Cubic Hf4SiGe3 from first principles

Hf4SiGe3 was derived from HfSi (Pnma) by relaxing it anew from the rocksalt structure, then replacing 75% of the Si by Ge in an ordered pattern.

VASP relaxed the cell in r2SCAN, with PBE PAW potentials (Si, Ge_d, Hf_pv), a 500 eV cutoff, Gaussian smearing of 0.1 eV. That geometry also served for RPA@r2SCAN (VASP). A copy was also relaxed with PBEsol (GPAW) and the machine-learned potential PET-OMAD-S.

Computing times, on virtual CPUs of a shared Intel Xeon server
Method | k-points | One run
r2SCAN (VASP) | 7×7×7 | not given
r2SCAN (GPAW) | 7×7×7 | 3.6 min on 2 CPUs
PBEsol (GPAW) | 7×7×7 | 77 s on 2 CPUs
MS2 (GPAW) | 7×7×7 | 3.1 min on 2 CPUs
sX-LDA (VASP) | 6×6×6 | not given
RPA@r2SCAN (VASP) | n/a | not given
PET-OMAD-S | n/a | under 1 s on 1 CPU
One run is the wall time to compute the 8-atom cell from scratch, at fixed geometry with those k-points, plus any analysis of its bands, orbitals and charges, which differs between methods. sX-LDA (VASP) takes its exact exchange from every second k-point along each axis. The RPA's time for a cell covers about twenty starts of its program, on the primitive cell and several k-meshes, which count as one run.

The RPA's numerical error is about 5 meV per atom in a crystal with a clear gap and 15 in one without, or at times three times that, so it doesn't resolve smaller differences. The density of states is a broadened average over interpolated bands, and can be 20% or more from the value at the Fermi level itself.

data_Hf4SiGe3
_symmetry_space_group_name_H-M 'Pm-3m'
_symmetry_Int_Tables_number 221
_cell_length_a 5.391
_cell_length_b 5.391
_cell_length_c 5.391
_cell_angle_alpha 90
_cell_angle_beta 90
_cell_angle_gamma 90
loop_
_atom_site_label
_atom_site_fract_x
_atom_site_fract_y
_atom_site_fract_z
Ge1 0 0.5 0.5
Si1 0 0 0
Hf1 0 0 0.5
Hf2 0.5 0.5 0.5

At 0 K, PBEsol finds no imaginary vibration at the zone centre. In RPA@r2SCAN (VASP), at the r2SCAN geometry, this crystal's energy of mixing from HfSi and HfGe in the Fm-3m structure is −7.5 meV/atom. Between two structures, the frozen 4f shell of Hf can add up to 5 meV per atom for each 1% by which their volumes differ.

Property | r2SCAN | PBEsol | RPA@r2SCAN | PET-OMAD-S
Formation energy (eV/atom) | −0.668 | −0.628 | −0.549 | −0.664
Volume per atom (Å³) | 19.58 | 19.26 | n/a | 19.11
Bulk modulus (GPa) | 124 | 127 | n/a | 123
Density of states within 0.4 eV of E_F (states/eV per atom) | 0.23 | 0.28 | n/a | n/a
Shear modulus (GPa) | 54 | 46 | n/a | 57
Debye temperature from elasticity (K) | 285 | 262 | n/a | 291

It has no band gap in r2SCAN, and the states at the Fermi level are mainly Hf d and Ge p. It has none in sX-LDA either.